Relaxed structures: Ti2CSn

In Ti2CSn, one Sn atom in 8 was replaced by Ga, Sb or Pb. All runs used one cell of 32 atoms, in which the atoms and the lattice relaxed.

Ga substituting for Sn in Ti2CSn (P63/mmc), 1 in 8, relaxed in PBE (VASP):
{"group": "P-6m2", "cell": {"a": 6.322, "c": 13.766}, "sites": [["C", "2h", "1/3", "2/3", 0.248], ["C", "6n", 0.3333, 0.1666, 0.2492], ["Ga", "1a", 0, 0, 0], ["Sn", "1f", "2/3", "1/3", 0.5], ["Sn", "3j", 0.0001, 0.5, 0], ["Sn", "3k", 0.1667, 0.3334, 0.5], ["Ti", "2g", 0, 0, 0.3305], ["Ti", "2i", "2/3", "1/3", 0.1684], ["Ti", "6n", 0.0008, 0.5004, 0.3299], ["Ti", "6n", 0.165, 0.33, 0.1675]]}

Sb substituting for Sn in Ti2CSn (P63/mmc), 1 in 8, relaxed in PBE (VASP):
{"group": "P-6m2", "cell": {"a": 6.355, "c": 13.769}, "sites": [["C", "2h", "1/3", "2/3", 0.2495], ["C", "6n", 0.3331, 0.1665, 0.2497], ["Sb", "1a", 0, 0, 0], ["Sn", "1f", "2/3", "1/3", 0.5], ["Sn", "3j", 0.5006, 0.0012, 0], ["Sn", "3k", 0.1667, 0.3333, 0.5], ["Ti", "2g", 0, 0, 0.3305], ["Ti", "2i", "2/3", "1/3", 0.169], ["Ti", "6n", 0.0001, 0.5001, 0.3304], ["Ti", "6n", 0.1668, 0.3337, 0.1687]]}

Pb substituting for Sn in Ti2CSn (P63/mmc), 1 in 8, relaxed in PBE (VASP):
{"group": "P-6m2", "cell": {"a": 6.362, "c": 13.821}, "sites": [["C", "2h", "1/3", "2/3", 0.2512], ["C", "6n", 0.3334, 0.1667, 0.2504], ["Pb", "1a", 0, 0, 0], ["Sn", "1f", "2/3", "1/3", 0.5], ["Sn", "3j", 0.0011, 0.5005, 0], ["Sn", "3k", 0.1666, 0.3332, 0.5], ["Ti", "2g", 0, 0, 0.3309], ["Ti", "2i", "2/3", "1/3", 0.1696], ["Ti", "6n", 0.1676, 0.3351, 0.1708], ["Ti", "6n", 0.5003, 0.0006, 0.3312]]}
